Crystal record: Al5N2AsSb2 (R3m)

Al5N2AsSb2 was derived from Al5P2AsSb2 (R3m; itself made from AlP by substitution) by replacing P by N.

Method
The geometry is from r2SCAN (500 eV cutoff) under symmetry constraints. Values from the hybrid HSE06 and PBEsol follow a separate relaxation.

Computing times, on virtual CPUs of a shared AMD EPYC server
Method | k-points | One run
r2SCAN | 8×8×8 | 1.7 min on 1 CPU
PBEsol | 8×8×8 | 69 s on 1 CPU
HSE06 | 8×8×8 | 76 s on 12 CPUs
One run is the wall time to compute the 10-atom cell from scratch, at fixed geometry with those k-points, plus any analysis of its bands, orbitals and charges, which differs between methods.

An atom moved by 1.5 Å as the cell relaxed, so its bonds may not be those that it was built with. The cell's proportions changed by 57% as it relaxed. A machine-learned potential finds that this structure, once disturbed, distorts and gains at least 85 meV per atom. HSE06 tends to make a metal's bands too wide and its moments too large, so a GGA is often nearer to measurement. The density of states is a broadened average over interpolated bands, and can be 20% or more from the value at the Fermi level itself.

Structure
The crystal is trigonal, R3m (No. 160, hexagonal axes), with a = 3.213 Å, c = 62.545 Å. Its sites are Al 3a (0, 0, 0.9944), 3a (0, 0, 0.3654), 3a (0, 0, 0.7902), 3a (0, 0, 0.2236), 3a (0, 0, 0.5971); N 3a (0, 0, 0.3332), 3a (0, 0, 0.5675); As 3a (0, 0, 0.9531); Sb 3a (0, 0, 0.7447), 3a (0, 0, 0.1807).

Properties
Property | r2SCAN | HSE06 | PBEsol
Formation energy (eV/atom) | −0.317 | −0.288 | −0.297
Volume per atom (Å³) | 18.64 | 18.26 | 17.87
Density of states at E_F (states/eV per atom) | 0.22 | 0.20 | 0.34
Highest phonon at Γ (cm⁻¹) | 712 | n/a | 734

It has no band gap in r2SCAN, and the states at the Fermi level are mainly As p, Al p and Sb p. It has none in HSE06 either.

Stability
At 0 K, r2SCAN finds it unstable, with imaginary vibration at the zone centre (down to 28i cm⁻¹).